Orthorhombic MgMnFeO4 from first principles

The starting structure is that of CaFe2O4 (Pmn21), with the Fe on one of its sites replaced by Mn, and Ca replaced by Mg.

Method
VASP relaxed the atoms and the lattice in PBE+U, with PBE PAW potentials (O, Mg, Mn_pv, Fe_pv), a 520 eV cutoff, Gaussian smearing of 0.05 eV, U = 3.9 eV on Mn d, U = 5.3 eV on Fe d and 2×4×4 k-points along the computed cell's own vectors. r2SCAN was run once at that geometry, with no U, from the same starting spins. The spins are collinear and spin–orbit coupling is left out, so no moment has an orbital part. An atom's moment is the part within a sphere round it, so the atoms' moments needn't add up to the cell's. In a test, such moments on V to Ni lay typically 0.2 to 0.4 μB from measured ordered moments. In a test, a search of spin orders like the one below ended with antiparallel spins for three in four known antiferromagnets, and with parallel ones for seven in eight ferromagnets.

Computing times, on virtual CPUs of a shared server
Method | k-points | Work | Runs | Total CPU time
PBE+U (VASP) | 2×4×4 | 1 cell of 28 atoms, relaxed | 6 | 3.4 h
r2SCAN (VASP) | 2×4×4 | 1 cell of 28 atoms, fixed geometry | 1 | 67 min
A total includes any relaxation, mostly from another method's geometry, and further runs for band edges, spin states, other properties or references, whose cells and meshes can differ.

The relaxed crystal lies within 0.1 Å of the higher symmetry Pmmn. In a test of crystals so near a higher symmetry, about one in twenty had stopped over 1 meV per atom short of its minimum. The PBE+U formation energy is against the pure elements, each relaxed by the same method but with no U on Mn or Fe. It includes the fitted corrections of Wang et al. (2021) that the Materials Project uses: −0.687 eV for each O, −1.668 eV for each Mn and −2.256 eV for each Fe. In a test on known compounds, such values lay typically 0.05 eV per atom from measured enthalpies, and over 0.18 in one case of ten. It doesn't show whether the crystal is stable against other compounds.

Structure
The crystal is orthorhombic (Pmn21). Its 28-atom cell in JSON:
{"lattice_angstrom": [[10.3311, 0.0, 0.0], [0.0, 5.2676, 0.0], [0.0, 0.0, 5.7604]], "species": ["O", "O", "O", "O", "O", "O", "O", "O", "O", "O", "O", "O", "O", "O", "O", "O", "Mg", "Mg", "Mg", "Mg", "Mn", "Mn", "Mn", "Mn", "Fe", "Fe", "Fe", "Fe"], "fractional": [[0.6427, 0.1294, 0.2489], [0.3573, 0.1294, 0.2489], [0.8573, 0.8706, 0.7489], [0.1427, 0.8706, 0.7489], [0.8437, 0.8162, 0.2494], [0.1563, 0.8162, 0.2494], [0.6563, 0.1838, 0.7494], [0.3437, 0.1838, 0.7494], [0.8684, 0.3593, 0.4971], [0.1322, 0.3584, 0.0048], [0.6316, 0.6407, 0.9971], [0.3678, 0.6416, 0.5048], [0.6322, 0.6416, 0.5048], [0.3684, 0.6407, 0.9971], [0.8678, 0.3584, 0.0048], [0.1316, 0.3593, 0.4971], [0.0, 0.1794, 0.7501], [0.5, 0.8206, 0.2501], [0.5, 0.4675, 0.7508], [0.0, 0.5325, 0.2508], [0.7502, 0.001, 0.4985], [0.2498, 0.001, 0.4985], [0.2502, 0.999, 0.9985], [0.7498, 0.999, 0.9985], [0.769, 0.5168, 0.751], [0.231, 0.5168, 0.751], [0.731, 0.4832, 0.251], [0.269, 0.4832, 0.251]]}

Spin moments in μB, in the same order of atoms:
PBE+U: −0.06 0.06 0.06 −0.06 −0.08 0.08 0.08 −0.08 0.09 0.01 −0.09 −0.01 0.01 0.09 −0.01 −0.09 0.00 0.00 0.00 0.00 3.82 −3.82 3.82 −3.82 4.26 −4.26 −4.26 4.26
r2SCAN: −0.08 0.08 0.08 −0.08 −0.09 0.09 0.09 −0.09 0.13 −0.01 −0.13 0.01 −0.01 0.13 0.01 −0.13 0.00 0.00 0.00 0.00 3.67 −3.67 3.67 −3.67 4.07 −4.07 −4.07 4.07

Results
Net spin moment of the 28-atom cell: PBE+U gives 0.00 μB, r2SCAN gives 0.00 μB
Formation energy: PBE+U gives −2.115 eV/atom
Volume: PBE+U gives 11.20 Å³ per atom

In PBE+U the state given has antiparallel spins that cancel, and a gap at the computed k-points. Its spins started with sizes of 5 μB on Mn and 5 μB on Fe. The crystal was first relaxed from a start with parallel spins, and two other patterns of signs were then tried at that geometry. The lower lay 26 meV per atom of Fe or Mn below the first state, so it was relaxed in its turn and is the one given. The first had parallel spins, with a net moment of 36.00 μB for this cell. An order that wasn't tried may lie lower. The relaxation kept the symmetry of the atoms and their starting spins. Any distortions of under 0.02 Å were then averaged out.